Relaxed structures: LaYAl2O6

Shear strain was applied to LaYAl2O6 between [001] and [100]. The strain is the decrease of the right angle between them, in hundredths of a radian. Indices refer to the conventional cell of the ordered crystal (Imm2). Only the atoms relaxed in the strained cells.

LaYAl2O6 (Imm2), relaxed in PBEsol (GPAW):
{"group": "Imm2", "cell": {"a": 5.296, "b": 7.48, "c": 5.321}, "sites": [["Al", "4d", 0, 0.2503, 0.5004], ["La", "2b", 0, 0.5, 0.9978], ["O", "2a", 0, 0, 0.589], ["O", "2b", 0, 0.5, 0.4381], ["O", "8e", 0.2404, 0.2087, 0.2395], ["Y", "2a", 0, 0, 0.0162]]}

LaYAl2O6 (Imm2), +1.8% shear strain between [001] and [100], relaxed in PBEsol (GPAW):
{"group": "Cm", "cell": {"a": 7.441, "b": 7.479, "c": 5.297, "beta": 134.35}, "sites": [["Al", "4b", 0.4995, 0.2503, 0.4994], ["La", "2a", 0.0022, 0.5, 0.0032], ["O", "2a", 0.062, 0, 0.5623], ["O", "2a", 0.4109, 0, 0.4118], ["O", "4b", 0.2604, 0.2922, 0.5204], ["O", "4b", 0.2606, 0.2904, 0.0014], ["Y", "2a", 0.4837, 0.5, 0.9802]]}

LaYAl2O6 (Imm2), +3.6% shear strain between [001] and [100], relaxed in PBEsol (GPAW):
{"group": "Cm", "cell": {"a": 7.373, "b": 7.479, "c": 5.298, "beta": 133.83}, "sites": [["Al", "4b", 0.4993, 0.2503, 0.4989], ["La", "2a", 0.0024, 0.5, 0.0041], ["O", "2a", 0.0623, 0, 0.5672], ["O", "2a", 0.4106, 0, 0.4116], ["O", "4b", 0.2601, 0.2923, 0.5203], ["O", "4b", 0.2611, 0.2904, 0.0022], ["Y", "2a", 0.4837, 0.5, 0.9743]]}

LaYAl2O6 (Imm2), +5.4% shear strain between [001] and [100], relaxed in PBEsol (GPAW) (doubtful):
{"group": "Cm", "cell": {"a": 7.306, "b": 7.479, "c": 5.299, "beta": 133.31}, "sites": [["Al", "4b", 0.499, 0.2503, 0.4984], ["La", "2a", 0.0025, 0.5, 0.0053], ["O", "2a", 0.0631, 0, 0.5671], ["O", "2a", 0.4099, 0, 0.412], ["O", "4b", 0.2602, 0.2936, 0.5209], ["O", "4b", 0.2613, 0.2896, 0.0028], ["Y", "2a", 0.4834, 0.5, 0.9714]]}
